Relaxed structures: NbSe2

Sheets with different numbers of (0001) layers were taken from layered NbSe2, stacked as in the bulk. Each sheet stands free in vacuum, and its atoms and in-plane lattice relaxed.

NbSe2 (R3m), relaxed in PBE+D3(BJ) (GPAW):
{"group": "R3m", "cell": {"a": 3.416, "c": 18.571}, "sites": [["Nb", "3a", 0, 0, 0.6676], ["Se", "3a", 0, 0, 0.2435], ["Se", "3a", 0, 0, 0.4245]]}
